Relaxed structures: ZnSe

A uniaxial stress strained ZnSe along [1-100]. Positive strain is tensile. The atoms and the rest of the lattice relaxed, so that the only stress is the imposed one.

ZnSe (P63mc), relaxed in HSE06 (our DFT code):
{"group": "P6_3mc", "cell": {"a": 4.026, "c": 6.605}, "sites": [["Se", "2b", "1/3", "2/3", 0.3797], ["Zn", "2b", "1/3", "2/3", 0.0053]]}

ZnSe (P63mc), relaxed in optB88-vdW (VASP):
{"group": "P6_3mc", "cell": {"a": 4.04, "c": 6.649}, "sites": [["Se", "2b", "1/3", "2/3", 0.3793], ["Zn", "2b", "1/3", "2/3", 0.0057]]}

ZnSe (P63mc), relaxed in HISS (our DFT code):
{"group": "P6_3mc", "cell": {"a": 3.999, "c": 6.566}, "sites": [["Se", "2b", "1/3", "2/3", 0.3796], ["Zn", "2b", "1/3", "2/3", 0.0054]]}

ZnSe (P63mc), -0.75% uniaxial strain along [1-100], relaxed in HSE06 (our DFT code):
{"group": "Cmc2_1", "cell": {"a": 4.039, "b": 6.922, "c": 6.613}, "sites": [["Se", "4a", 0, 0.3318, 0.6206], ["Zn", "4a", 0, 0.3335, 0.9944]]}

ZnSe (P63mc), -0.75% uniaxial strain along [1-100], relaxed in PBEsol (our DFT code):
{"group": "Cmc2_1", "cell": {"a": 3.989, "b": 6.836, "c": 6.541}, "sites": [["Se", "4a", 0, 0.3317, 0.6208], ["Zn", "4a", 0, 0.3336, 0.9942]]}

ZnSe (P63mc), -0.75% uniaxial strain along [1-100], relaxed in r2SCAN (our DFT code):
{"group": "Cmc2_1", "cell": {"a": 4.012, "b": 6.875, "c": 6.579}, "sites": [["Se", "4a", 0, 0.3318, 0.6208], ["Zn", "4a", 0, 0.3335, 0.9942]]}

ZnSe (P63mc), -0.75% uniaxial strain along [1-100], relaxed in optB88-vdW (VASP):
{"group": "Cmc2_1", "cell": {"a": 4.053, "b": 6.945, "c": 6.658}, "sites": [["Se", "4a", 0, 0.3317, 0.621], ["Zn", "4a", 0, 0.3336, 0.994]]}

ZnSe (P63mc), -0.75% uniaxial strain along [1-100], relaxed in HISS (our DFT code):
{"group": "Cmc2_1", "cell": {"a": 4.01, "b": 6.874, "c": 6.574}, "sites": [["Se", "4a", 0, 0.3319, 0.6207], ["Zn", "4a", 0, 0.3334, 0.9943]]}

ZnSe (P63mc), -1.5% uniaxial strain along [1-100], relaxed in HSE06 (our DFT code):
{"group": "Cmc2_1", "cell": {"a": 4.051, "b": 6.869, "c": 6.621}, "sites": [["Se", "4a", 0, 0.3302, 0.6209], ["Zn", "4a", 0, 0.3337, 0.9941]]}

ZnSe (P63mc), -1.5% uniaxial strain along [1-100], relaxed in r2SCAN (our DFT code):
{"group": "Cmc2_1", "cell": {"a": 4.025, "b": 6.823, "c": 6.587}, "sites": [["Se", "4a", 0, 0.3301, 0.6211], ["Zn", "4a", 0, 0.3338, 0.9939]]}

ZnSe (P63mc), -1.5% uniaxial strain along [1-100], relaxed in optB88-vdW (VASP):
{"group": "Cmc2_1", "cell": {"a": 4.066, "b": 6.892, "c": 6.666}, "sites": [["Se", "4a", 0, 0.33, 0.6213], ["Zn", "4a", 0, 0.3339, 0.9937]]}

ZnSe (P63mc), -1.5% uniaxial strain along [1-100], relaxed in HISS (our DFT code):
{"group": "Cmc2_1", "cell": {"a": 4.023, "b": 6.822, "c": 6.582}, "sites": [["Se", "4a", 0, 0.3304, 0.621], ["Zn", "4a", 0, 0.3336, 0.994]]}

ZnSe (P63mc), -2.25% uniaxial strain along [1-100], relaxed in HSE06 (our DFT code):
{"group": "Cmc2_1", "cell": {"a": 4.064, "b": 6.817, "c": 6.629}, "sites": [["Se", "4a", 0, 0.3285, 0.6212], ["Zn", "4a", 0, 0.334, 0.9938]]}

ZnSe (P63mc), -2.25% uniaxial strain along [1-100], relaxed in PBEsol (our DFT code):
{"group": "Cmc2_1", "cell": {"a": 4.015, "b": 6.732, "c": 6.557}, "sites": [["Se", "4a", 0, 0.3283, 0.6214], ["Zn", "4a", 0, 0.3341, 0.9936]]}

ZnSe (P63mc), -2.25% uniaxial strain along [1-100], relaxed in r2SCAN (our DFT code):
{"group": "Cmc2_1", "cell": {"a": 4.038, "b": 6.771, "c": 6.594}, "sites": [["Se", "4a", 0, 0.3284, 0.6214], ["Zn", "4a", 0, 0.334, 0.9936]]}

ZnSe (P63mc), -2.25% uniaxial strain along [1-100], relaxed in optB88-vdW (VASP):
{"group": "Cmc2_1", "cell": {"a": 4.08, "b": 6.84, "c": 6.673}, "sites": [["Se", "4a", 0, 0.3282, 0.6216], ["Zn", "4a", 0, 0.3342, 0.9934]]}

ZnSe (P63mc), -2.25% uniaxial strain along [1-100], relaxed in HISS (our DFT code):
{"group": "Cmc2_1", "cell": {"a": 4.036, "b": 6.77, "c": 6.59}, "sites": [["Se", "4a", 0, 0.3289, 0.6213], ["Zn", "4a", 0, 0.3336, 0.9937]]}

ZnSe (P63mc), -2.25% uniaxial strain along [1-100], other dimensions held, relaxed in HSE06 (our DFT code):
{"group": "Cmc2_1", "cell": {"a": 4.026, "b": 6.817, "c": 6.605}, "sites": [["Se", "4a", 0, 0.3299, 0.6214], ["Zn", "4a", 0, 0.3338, 0.9936]]}

ZnSe (P63mc), -2.25% uniaxial strain along [1-100], other dimensions held, relaxed in PBEsol (our DFT code):
{"group": "Cmc2_1", "cell": {"a": 3.976, "b": 6.732, "c": 6.533}, "sites": [["Se", "4a", 0, 0.3297, 0.6216], ["Zn", "4a", 0, 0.3339, 0.9934]]}

ZnSe (P63mc), -2.25% uniaxial strain along [1-100], other dimensions held, relaxed in r2SCAN (our DFT code):
{"group": "Cmc2_1", "cell": {"a": 3.999, "b": 6.771, "c": 6.571}, "sites": [["Se", "4a", 0, 0.3298, 0.6216], ["Zn", "4a", 0, 0.3338, 0.9934]]}

ZnSe (P63mc), -2.25% uniaxial strain along [1-100], other dimensions held, relaxed in optB88-vdW (VASP):
{"group": "Cmc2_1", "cell": {"a": 4.04, "b": 6.84, "c": 6.649}, "sites": [["Se", "4a", 0, 0.3297, 0.6218], ["Zn", "4a", 0, 0.3339, 0.9932]]}

ZnSe (P63mc), -2.25% uniaxial strain along [1-100], other dimensions held, relaxed in HISS (our DFT code):
{"group": "Cmc2_1", "cell": {"a": 3.999, "b": 6.77, "c": 6.566}, "sites": [["Se", "4a", 0, 0.3301, 0.6214], ["Zn", "4a", 0, 0.3335, 0.9936]]}
